Relaxed structures: ZnCdSn2O6

A uniaxial stress strained ZnCdSn2O6 along [0001]. Positive strain is tensile. The atoms and the rest of the lattice relaxed, so that the only stress is the imposed one.

ZnCdSn2O6 (R3), +1.2% uniaxial strain along [0001], relaxed in PBE (Quantum ESPRESSO):
{"group": "R3", "cell": {"a": 5.459, "c": 14.859}, "sites": [["Cd", "3a", 0, 0, 0.3688], ["O", "9b", 0.0236, 0.3952, 0.4206], ["O", "9b", 0.0247, 0.6699, 0.9112], ["Sn", "3a", 0, 0, 0.1541], ["Sn", "3a", 0, 0, 0.8481], ["Zn", "3a", 0, 0, 0.6334]]}

ZnCdSn2O6 (R3), +2.4% uniaxial strain along [0001], relaxed in PBE (Quantum ESPRESSO):
{"group": "R3", "cell": {"a": 5.448, "c": 15.035}, "sites": [["Cd", "3a", 0, 0, 0.6322], ["O", "9b", 0.0038, 0.6915, 0.7555], ["O", "9b", 0.0607, 0.3563, 0.912], ["Sn", "3a", 0, 0, 0.1526], ["Sn", "3a", 0, 0, 0.8453], ["Zn", "3a", 0, 0, 0.3675]]}

ZnCdSn2O6 (R3), +3.6% uniaxial strain along [0001], relaxed in PBE (Quantum ESPRESSO):
{"group": "R3", "cell": {"a": 5.439, "c": 15.211}, "sites": [["Cd", "3a", 0, 0, 0.633], ["O", "9b", 0.0048, 0.6919, 0.7554], ["O", "9b", 0.0588, 0.3553, 0.9108], ["Sn", "3a", 0, 0, 0.1535], ["Sn", "3a", 0, 0, 0.8447], ["Zn", "3a", 0, 0, 0.37]]}

ZnCdSn2O6 (R3), +3.6% uniaxial strain along [0001], other dimensions held, relaxed in PBE (Quantum ESPRESSO):
{"group": "R3", "cell": {"a": 5.472, "c": 15.211}, "sites": [["Cd", "3a", 0, 0, 0.3677], ["O", "9b", 0.0208, 0.3901, 0.4236], ["O", "9b", 0.0258, 0.6727, 0.9115], ["Sn", "3a", 0, 0, 0.1557], ["Sn", "3a", 0, 0, 0.8459], ["Zn", "3a", 0, 0, 0.6254]]}
